Relaxed structures: CuSbTe2

In CuSbTe2, every Te atom was replaced by S or Se. Each began in the structure of CuSbTe2, and the atoms and the lattice relaxed within its symmetry.

CuSbTe2 (R3m), unstable to distortion according to a learned potential, relaxed in r2SCAN (VASP):
{"group": "R3m", "cell": {"a": 4.335, "c": 23.336}, "sites": [["Cu", "3a", 0, 0, 0.4923], ["Sb", "3a", 0, 0, 0.0122], ["Te", "3a", 0, 0, 0.1408], ["Te", "3a", 0, 0, 0.6047]]}

CuSbTe2 (R3m), unstable to distortion according to a learned potential, relaxed in PBEsol (GPAW):
{"group": "R3m", "cell": {"a": 4.274, "c": 23.065}, "sites": [["Cu", "3a", 0, 0, 0.5085], ["Sb", "3a", 0, 0, 0.9876], ["Te", "3a", 0, 0, 0.3961], ["Te", "3a", 0, 0, 0.8579]]}

CuSbTe2 (R3m), unstable to distortion according to a learned potential, relaxed in optB88-vdW (CP2K):
{"group": "R3m", "cell": {"a": 4.437, "c": 23.392}, "sites": [["Cu", "3a", 0, 0, 0.4888], ["Sb", "3a", 0, 0, 0.0127], ["Te", "3a", 0, 0, 0.1427], ["Te", "3a", 0, 0, 0.6059]]}

CuSbS2 (R3m), unstable to distortion according to a learned potential, relaxed in r2SCAN (VASP):
{"group": "R3m", "cell": {"a": 3.717, "c": 21.87}, "sites": [["Cu", "3a", 0, 0, 0.5023], ["S", "3a", 0, 0, 0.3983], ["S", "3a", 0, 0, 0.8614], ["Sb", "3a", 0, 0, 0.988]]}

CuSbS2 (R3m), unstable to distortion according to a learned potential, relaxed in PBEsol (GPAW):
{"group": "R3m", "cell": {"a": 3.685, "c": 21.718}, "sites": [["Cu", "3a", 0, 0, 0.5022], ["S", "3a", 0, 0, 0.3985], ["S", "3a", 0, 0, 0.8619], ["Sb", "3a", 0, 0, 0.9875]]}

CuSbS2 (R3m), unstable to distortion according to a learned potential, relaxed in optB88-vdW (CP2K):
{"group": "R3m", "cell": {"a": 3.834, "c": 21.707}, "sites": [["Cu", "3a", 0, 0, 0.5048], ["S", "3a", 0, 0, 0.3976], ["S", "3a", 0, 0, 0.8601], ["Sb", "3a", 0, 0, 0.9875]]}

CuSbSe2 (R3m), unstable to distortion according to a learned potential, relaxed in r2SCAN (VASP):
{"group": "R3m", "cell": {"a": 4.038, "c": 21.903}, "sites": [["Cu", "3a", 0, 0, 0.4926], ["Sb", "3a", 0, 0, 0.0128], ["Se", "3a", 0, 0, 0.1404], ["Se", "3a", 0, 0, 0.6042]]}

CuSbSe2 (R3m), unstable to distortion according to a learned potential, relaxed in PBEsol (GPAW):
{"group": "R3m", "cell": {"a": 3.978, "c": 21.874}, "sites": [["Cu", "3a", 0, 0, 0.5073], ["Sb", "3a", 0, 0, 0.9872], ["Se", "3a", 0, 0, 0.3967], ["Se", "3a", 0, 0, 0.8589]]}

CuSbSe2 (R3m), unstable to distortion according to a learned potential, relaxed in optB88-vdW (CP2K):
{"group": "R3m", "cell": {"a": 4.134, "c": 21.918}, "sites": [["Cu", "3a", 0, 0, 0.51], ["Sb", "3a", 0, 0, 0.9871], ["Se", "3a", 0, 0, 0.3951], ["Se", "3a", 0, 0, 0.8578]]}
